Relaxed structures: Na3Tl2Br5

One point defect at a time was put into Na3Tl2Br5: Na vacancy (5-fold site); Br vacancy (4-fold site); Br vacancy (6-fold site). The perfect cell has 30 atoms. Its lattice was held, and the atoms relaxed.

A neutral Na vacancy (5-fold site) in Na3Tl2Br5 (C2/m), 30-atom cell, relaxed in r2SCAN:
29
Lattice="-7.8407 -6.5521 -0.0003 -7.8407 6.5521 -0.0003 6.5349 0 -9.1126" pbc="T T T"
Br -3.305 -4.397 -8.354
Br -3.305 4.397 -8.354
Br -3.253 0 -8.322
Tl 2.377 0 -7.052
Tl -5.557 -2.123 -6.952
Tl -5.557 2.123 -6.952
Br -8.089 0 -6.489
Br -0.27 -2.197 -6.321
Br -0.27 2.197 -6.321
Na -1.972 0 -5.651
Na -1.91 -4.43 -5.624
Na -1.91 4.43 -5.624
Br -4.584 -4.373 -4.597
Br -4.584 4.373 -4.597
Br -4.577 0 -4.52
Na -7.192 -4.292 -3.441
Na -7.192 4.292 -3.441
Br -1.009 0 -2.813
Br -9.022 -2.247 -2.734
Br -9.022 2.247 -2.734
Tl -3.643 -2.179 -2.152
Tl -3.643 2.179 -2.152
Tl -11.38 0 -2.086
Br -5.861 -4.313 -0.792
Br -5.861 4.313 -0.792
Br -5.742 0 -0.592
Na 0.001 0 -0.054
Na -7.825 -2.152 -0.042
Na -7.825 2.152 -0.042

A neutral Na vacancy (5-fold site) in Na3Tl2Br5 (C2/m), 30-atom cell, relaxed in PBEsol:
29
Lattice="-7.7753 -6.4542 0.0092 -7.7753 6.4542 0.0092 6.4914 0 -9.0269" pbc="T T T"
Br -3.298 -4.328 -8.262
Br -3.298 4.328 -8.262
Br -3.253 0 -8.239
Tl 2.375 0 -6.963
Tl -5.48 -2.097 -6.873
Tl -5.48 2.097 -6.873
Br -7.957 0 -6.421
Br -0.209 -2.154 -6.273
Br -0.209 2.154 -6.273
Na -1.879 -4.362 -5.576
Na -1.962 0 -5.596
Na -1.879 4.362 -5.576
Br -4.536 -4.295 -4.541
Br -4.553 0 -4.466
Br -4.536 4.295 -4.541
Na -7.13 -4.222 -3.391
Na -7.13 4.222 -3.391
Br -1.052 0 -2.763
Br -9 -2.227 -2.677
Br -9 2.227 -2.677
Tl -3.623 -2.138 -2.132
Tl -11.316 0 -2.059
Tl -3.623 2.138 -2.132
Br -5.771 -4.247 -0.776
Br -5.771 4.247 -0.776
Br -5.654 0 -0.586
Na -7.755 -2.115 -0.035
Na 0.001 0 -0.048
Na -7.755 2.115 -0.035

A neutral Br vacancy (4-fold site) in Na3Tl2Br5 (C2/m), 30-atom cell, spin-polarized, relaxed in r2SCAN:
29
Lattice="-7.8407 -6.5521 -0.0003 -7.8407 6.5521 -0.0003 6.5349 0 -9.1126" pbc="T T T"
Na -1.341 -2.191 -9.105
Na -1.341 2.191 -9.105
Br -3.101 -4.478 -8.328
Br -3.318 0 -8.339
Br -3.101 4.478 -8.328
Tl -5.812 -1.866 -6.98
Tl 2.407 0 -6.976
Tl -5.812 1.866 -6.98
Br -0.256 -2.175 -6.329
Br -0.256 2.175 -6.329
Na -2.019 -4.262 -5.681
Na -1.997 0 -5.715
Na -2.019 4.262 -5.681
Br -4.56 -4.339 -4.526
Br -4.56 4.339 -4.526
Br -4.527 0 -4.433
Na -7.167 -4.363 -3.492
Na -7.167 4.363 -3.492
Na -7.043 0 -3.26
Br -8.832 -2.131 -2.898
Br -1.02 0 -2.878
Br -8.832 2.131 -2.898
Tl -11.509 0 -2.147
Tl -3.601 -2.203 -2.018
Tl -3.601 2.203 -2.018
Br -5.907 -4.355 -0.819
Br -5.907 4.355 -0.819
Br -5.877 0 -0.669
Na 0.038 0 -0.158

A neutral Br vacancy (4-fold site) in Na3Tl2Br5 (C2/m), 30-atom cell, spin-polarized, relaxed in PBEsol:
29
Lattice="-7.7753 -6.4542 0.0092 -7.7753 6.4542 0.0092 6.4914 0 -9.0269" pbc="T T T"
Na -1.315 -2.156 -9.013
Na -1.315 2.156 -9.013
Br -3.152 -4.374 -8.248
Br -3.317 0 -8.249
Br -3.152 4.374 -8.248
Tl -5.645 -1.947 -6.885
Tl 2.387 0 -6.912
Tl -5.645 1.947 -6.885
Br -0.202 -2.151 -6.272
Br -0.202 2.151 -6.272
Na -1.966 0 -5.652
Na -1.935 -4.29 -5.64
Na -1.935 4.29 -5.64
Br -4.511 -4.254 -4.503
Br -4.511 4.254 -4.503
Br -4.508 0 -4.417
Na -7.102 -4.299 -3.422
Na -7.102 4.299 -3.422
Na -7.031 0 -3.275
Br -8.821 -2.116 -2.808
Br -1.064 0 -2.817
Br -8.821 2.116 -2.808
Tl -11.416 0 -2.118
Tl -3.589 -2.164 -2.023
Tl -3.589 2.164 -2.023
Br -5.82 -4.303 -0.777
Br -5.82 4.303 -0.777
Br -5.805 0 -0.682
Na 0.018 0 -0.101

A neutral Br vacancy (6-fold site) in Na3Tl2Br5 (C2/m), 30-atom cell, spin-polarized, relaxed in r2SCAN:
29
Lattice="-7.8407 -6.5521 -0.0003 -7.8407 6.5521 -0.0003 6.5349 0 -9.1126" pbc="T T T"
Na 6.495 0 -9.083
Br -3.238 -4.338 -8.354
Br -3.238 4.338 -8.354
Tl -5.389 -1.898 -7.232
Tl -5.389 1.898 -7.232
Tl 2.313 0 -6.967
Br -0.399 -2.118 -6.325
Br -8.092 0 -6.313
Br -0.399 2.118 -6.325
Na -1.988 -4.377 -5.659
Na -1.988 4.377 -5.659
Na -1.974 0 -5.445
Br -4.567 -4.372 -4.545
Br -4.584 0 -4.513
Br -4.567 4.372 -4.545
Na -7.173 -4.377 -3.511
Na -7.173 4.377 -3.511
Na -7.207 0 -3.443
Br -8.874 -2.208 -2.766
Br -8.874 2.208 -2.766
Br -1.033 0 -2.739
Tl -3.652 -2.215 -2.11
Tl -3.652 2.215 -2.11
Tl -11.467 0 -1.859
Br -5.897 -4.432 -0.815
Br -5.897 4.432 -0.815
Br -6.025 0 -0.735
Na -7.706 -2.347 -0.032
Na -7.706 2.347 -0.032

A neutral Br vacancy (6-fold site) in Na3Tl2Br5 (C2/m), 30-atom cell, spin-polarized, relaxed in PBEsol:
29
Lattice="-7.7753 -6.4542 0.0092 -7.7753 6.4542 0.0092 6.4914 0 -9.0269" pbc="T T T"
Na 6.447 0 -8.998
Br -3.238 -4.264 -8.258
Br -3.238 4.264 -8.258
Tl -5.348 -1.903 -7.117
Tl -5.348 1.903 -7.117
Tl 2.319 0 -6.894
Br -0.313 -2.088 -6.273
Br -7.966 0 -6.251
Br -0.313 2.088 -6.273
Na -1.953 -4.303 -5.605
Na -1.953 4.303 -5.605
Na -1.961 0 -5.452
Br -4.522 -4.298 -4.492
Br -4.54 0 -4.461
Br -4.522 4.298 -4.492
Na -7.116 -4.316 -3.448
Na -7.142 0 -3.387
Na -7.116 4.316 -3.448
Br -8.846 -2.172 -2.711
Br -1.083 0 -2.704
Br -8.846 2.172 -2.711
Tl -3.63 -2.175 -2.085
Tl -3.63 2.175 -2.085
Tl -11.396 0 -1.904
Br -5.817 -4.366 -0.789
Br -5.817 4.366 -0.789
Br -5.915 0 -0.722
Na -7.655 -2.293 -0.019
Na -7.655 2.293 -0.019
